Zn4CdS4Se (I-4)

Zn4CdS4Se was modelled from Cd5S4Se (I-4; itself made from CdS by substitution) by replacing 80% of the Cd by Zn in an ordered pattern.

We optimised the atoms and lattice with plane-wave HSE06 in VASP, keeping the symmetry. For comparison we relaxed it with r2SCAN (VASP) and the machine-learned potential SevenNet-0+D3(BJ).

Computing times, on virtual CPUs of a shared AMD EPYC server
Method | k-points | One run
HSE06 (VASP) | 3×3×3 | 6.6 min on 16 CPUs
r2SCAN (VASP) | 5×5×5 | 2.8 min on 8 CPUs
SevenNet-0+D3(BJ) | n/a | under 1 s on 1 CPU
One run is the wall time to compute the 10-atom cell from scratch, at fixed geometry with those k-points, plus any analysis of its bands, orbitals and charges, which differs between methods. Semilocal runs correct the energies, forces and stresses of HSE06 (VASP) for a coarse k-mesh, and a single run's time leaves them out.

The formation energy's elemental references include the S8 molecule. The HSE06 k-mesh is coarse, which can put its gap about 0.05 eV off.

Property | HSE06 | r2SCAN | SevenNet-0+D3(BJ)
Band gap (eV) | 2.78 | 2.22 | n/a
Formation energy (eV/atom) | −0.882 | −0.913 | −0.790
Volume per atom (Å³) | 21.60 | 21.23 | 21.14
Bulk modulus (GPa) | n/a | n/a | 70
Harmonic-mean electron mass (m_e) | n/a | 0.171 | n/a
Harmonic-mean hole mass (m_e) | n/a | 0.37 | n/a

In HSE06 the gap is direct; the conduction edge is mainly Zn s and S s.

At 0 K, SevenNet-0+D3(BJ) finds no imaginary vibration in a supercell of 80 atoms. Its HSE06 energy of mixing from Cd5S4Se and Zn5S4Se in the I-4 structure is +5 meV/atom.

The crystal is tetragonal (I-4). Its primitive cell in POSCAR format:
Zn4CdS4Se
1.0
-4.399 4.399 2.7906
4.399 -4.399 2.7906
4.399 4.399 -2.7906
S Se Zn Cd
4 1 4 1
Direct
0.5244 0.6262 0.6859
0.3738 0.0597 0.8982
0.1615 0.4756 0.1018
0.9403 0.8385 0.3141
0.75 0.25 0.5
0.2124 0.6131 0.804
0.8091 0.4084 0.196
0.5916 0.7876 0.4007
0.3869 0.1909 0.5993
0 0 0